WMo3CrC5 (Amm2)

The starting structure is that of MoC (P-6m2), with 1/5 of the Mo replaced by W and 1/5 of the Mo replaced by Cr in one ordered arrangement.

How was it computed?
The geometry is from r2SCAN (VASP, 520 eV cutoff) under symmetry constraints. Values from PBEsol (VASP) and the machine-learned potential PET-OMat-S follow a separate relaxation.

Computing times, on virtual CPUs of a shared Intel Xeon server
Method | k-points | One run
r2SCAN (VASP) | 12×11×11 | not given
r2SCAN (GPAW) | 12×11×11 | 25 min on 8 CPUs
PBEsol (VASP) | 12×11×11 | not given
MS-PBEl (VASP) | 12×11×11 | not given
LAK (VASP) | 12×11×11 | not given
PET-OMat-S | n/a | under 1 s on 1 CPU
One run is the wall time to compute the 10-atom cell from scratch, at fixed geometry with those k-points, plus any analysis of its bands, orbitals and charges, which differs between methods.

The properties listed below are for a state with no moment on Cr. The formation energy's elemental references include diamond-cubic C. The density of states is a broadened average over interpolated bands, and can be 20% or more from the value at the Fermi level itself.

Where are the atoms?
The crystal is orthorhombic (Amm2). Its primitive cell in POSCAR format:
WMo3CrC5
1.0
-2.795 0 0
0 2.8828 0
0 -1.4414 -12.417
C Cr Mo W
5 1 3 1
Direct
0.5 0.4705 0.941
0.5 0.0623 0.1247
0.5 0.6647 0.3293
0.5 0.2666 0.5332
0.5 0.8692 0.7384
0 0 0.0001
0 0.5962 0.1924
0 0.8012 0.6024
0 0.4037 0.8073
0 0.199 0.3979

What does the calculation predict?
Property | Method and value
Formation energy (eV/atom) | r2SCAN gives −0.112, PBEsol gives −0.166, PET-OMat-S gives −0.141
Volume per atom (Å³) | r2SCAN gives 10.00, PBEsol gives 9.82, PET-OMat-S gives 10.02
Bulk modulus (GPa) | PET-OMat-S gives 348
Density of states at E_F (states/eV per atom) | r2SCAN gives 0.22, PBEsol gives 0.23

It has no band gap in r2SCAN, and the states at the Fermi level are mainly Mo d and Cr d.

What is known of its stability?
At 0 K, PET-OMat-S finds no imaginary vibration in a supercell of 40 atoms.